Relaxed structures: CoNiSi4

A uniaxial stress strained CoNiSi4 along [0001]. Positive strain is tensile. Indices refer to the conventional cell of the ordered crystal (R-3m). On the cubic axes of the simpler crystal in which Co and Ni aren't told apart, [0001] is of the type <111>. The atoms and the rest of the lattice relaxed, so that the only stress is the imposed one.

CoNiSi4 (R-3m), +1.5% uniaxial strain along [0001], relaxed in PBE (VASP):
{"group": "R-3m", "cell": {"a": 3.79, "c": 18.952}, "sites": [["Co", "3a", 0, 0, 0], ["Ni", "3b", 0, 0, 0.5], ["Si", "6c", 0, 0, 0.1222], ["Si", "6c", 0, 0, 0.3738]]}

CoNiSi4 (R-3m), +3% uniaxial strain along [0001], relaxed in PBE (VASP):
{"group": "R-3m", "cell": {"a": 3.778, "c": 19.232}, "sites": [["Co", "3a", 0, 0, 0], ["Ni", "3b", 0, 0, 0.5], ["Si", "6c", 0, 0, 0.1214], ["Si", "6c", 0, 0, 0.3744]]}

CoNiSi4 (R-3m), +4.5% uniaxial strain along [0001], relaxed in PBE (VASP):
{"group": "R-3m", "cell": {"a": 3.763, "c": 19.512}, "sites": [["Co", "3a", 0, 0, 0], ["Ni", "3b", 0, 0, 0.5], ["Si", "6c", 0, 0, 0.1205], ["Si", "6c", 0, 0, 0.3753]]}

CoNiSi4 (R-3m), +4.5% uniaxial strain along [0001], other dimensions held, relaxed in PBE (VASP):
{"group": "R-3m", "cell": {"a": 3.803, "c": 19.512}, "sites": [["Co", "3a", 0, 0, 0], ["Ni", "3b", 0, 0, 0.5], ["Si", "6c", 0, 0, 0.121], ["Si", "6c", 0, 0, 0.3746]]}
